Computed properties of Na2MoCl3Br3 (R3m)

Na2MoCl3Br3 was derived from K2MoCl3Br3 (R3m; itself made from K2SnCl6 by substitution) by replacing K by Na.

Structure relaxed by PBE in the program VASP. Relaxed separately: the machine-learned potential PET-OMat-S.

Computing times, on virtual CPUs of a shared server
Method | k-points | One run
PBE (VASP) | 6×6×6 | 2.9 min on 4 CPUs
PET-OMat-S | n/a | under 1 s on 1 CPU
One run is the wall time to compute the 9-atom cell from scratch, at fixed geometry with those k-points, plus any analysis of its bands, orbitals and charges, which differs between methods.

A machine-learned potential finds that this structure, once disturbed, distorts and gains at least 65 meV per atom. The density of states is a broadened average over interpolated bands, and can be 20% or more from the value at the Fermi level itself. PBE often misses the gap of magnetic compounds like this one. The formation energy's elemental references include the Br2 molecule. Bulk Na2MoCl3Br3 was computed with parallel spins. At its relaxed geometry under PBE, one antiparallel start ends about 45 meV per magnetic atom higher, and no other order was tried.

Trigonal, R3m (No. 160, hexagonal axes), with a = 7.258 Å, c = 18.152 Å
Cl 9b (0.1546, 0.3092, 0.0907)
Na 3a (0, 0, 0.7135), 3a (0, 0, 0.2076)
Br 9b (0.5029, 0.0058, 0.2644)
Mo 3a (0, 0, 0.0135)

Method | Formation energy (eV/atom) | Spin moment per atom (μB) | Volume per atom (Å³) | Density of states at E_F (states/eV per atom)
PBE | −1.131 | 0.22 | 30.67 | 0.60
PET-OMat-S | −1.235 | n/a | 31.07 | n/a

It has no band gap in PBE, and the states at the Fermi level are mainly Mo d.

At 0 K, PET-OMat-S finds it unstable, with imaginary vibration at the zone centre (down to 53i cm⁻¹).